Tetragonal K2Mn2PAs from first principles

This crystal was built from Na2Mn2PAs (P4mm; itself made from NaMnAs by substitution) by replacing Na by K.

The geometry is from PBE (VASP, 520 eV cutoff) under symmetry constraints. Values from the machine-learned potential MACE-MPA-0 follow a separate relaxation.

Computing times, on virtual CPUs of a shared server
Method | k-points | One run
PBE (VASP) | 10×10×6 | 1.9 min on 8 CPUs
MACE-MPA-0 | n/a | under 1 s on 1 CPU
One run is the wall time to compute the 6-atom cell from scratch, at fixed geometry with those k-points, plus any analysis of its bands, orbitals and charges, which differs between methods.

The cell's proportions changed by 50% as it relaxed. The density of states is a broadened average over interpolated bands, and can be 20% or more from the value at the Fermi level itself. The formation energy's elemental references include antiferromagnetic fcc Mn and orthorhombic P. Bulk K2Mn2PAs was computed with one antiparallel order, which can lower its symmetry. At its relaxed geometry under PBE, the parallel order ends about 365 meV per magnetic atom higher, and no other order was tried.

{"space_group": "P4mm (No. 99)", "abc_angstrom": [4.063, 4.063, 10.501], "angles": [90, 90, 90], "sites": [["K", "1b", 0.5, 0.5, 0.7161], ["K", "1a", 0, 0, 0.2887], ["P", "1a", 0, 0, 0.8741], ["Mn", "2c", 0, 0.5, 0.9944], ["As", "1b", 0.5, 0.5, 0.1323]]}

Formation energy (eV/atom): PBE gives −0.431, MACE-MPA-0 gives −0.402
Volume per atom (Å³): PBE gives 28.89, MACE-MPA-0 gives 26.93
Bulk modulus (GPa): MACE-MPA-0 gives 17
Density of states at E_F (states/eV per atom): PBE gives 0.35

It has no band gap in PBE, and the states at the Fermi level are mainly Mn d. Local-orbital PBEsol in the program SIESTA has no result, as it relaxes the crystal to another structure.

At 0 K, MACE-MPA-0 finds no imaginary vibration in a supercell of 24 atoms.